Computed properties of In4NPAs2 (Pmm2)

The starting structure is that of InP (F-43m), with 1/2 of the P replaced by As and 1/4 of the P replaced by N in one ordered arrangement.

VASP relaxed the cell in r2SCAN, with PBE PAW potentials (N, P, As, In_d), a 520 eV cutoff, Gaussian smearing of 0.1 eV. A copy was also relaxed with PBEsol (Quantum ESPRESSO), the machine-learned potential PET-OMAD-S and GAM (VASP).

Computing times, on virtual CPUs of a shared Intel Xeon server
Method | k-points | One run
r2SCAN (VASP) | 9×5×7 | not given
r2SCAN (GPAW) | 9×5×7 | 6.5 min on 8 CPUs
PBEsol (Quantum ESPRESSO) | 9×5×7 | not given
GAM (VASP) | 9×5×7 | not given
revTPSS (VASP) | 9×5×7 | not given
M06-SX (VASP) | 5×3×4 | not given
HSE06 (VASP) | 8×6×6 | not given
PET-OMAD-S | n/a | under 1 s on 1 CPU
One run is the wall time to compute the 8-atom cell from scratch, at fixed geometry with those k-points, plus any analysis of its bands, orbitals and charges, which differs between methods. HSE06 (VASP) takes its exact exchange from every second k-point along each axis.

The formation energy's elemental references include orthorhombic P. GAM is a nonseparable gradient functional of the Minnesota family, made for molecules, including those with transition metals.

Property | Method and value
Formation energy (eV/atom) | r2SCAN gives −0.207, PBEsol gives −0.057, PET-OMAD-S gives −0.054, GAM gives 0.119
Volume per atom (Å³) | r2SCAN gives 24.05, PBEsol gives 23.72, PET-OMAD-S gives 23.84, GAM gives 25.68
Bulk modulus (GPa) | PET-OMAD-S gives 67

It has no band gap in r2SCAN. It has none in HSE06 either.

At 0 K, PET-OMAD-S finds no imaginary vibration in a supercell of 32 atoms.

The crystal is orthorhombic (Pmm2). Its primitive cell in extended XYZ format, in Å:
8
Lattice="4.0827 0 0 0 8.2315 0 0 0 5.7252" pbc="T T T"
N 2.041 4.116 1.449
P 2.041 0 1.438
As 0 6.029 4.303
As 0 2.202 4.303
In 0 0 5.653
In 2.041 2.292 2.694
In 0 4.116 0.367
In 2.041 5.939 2.694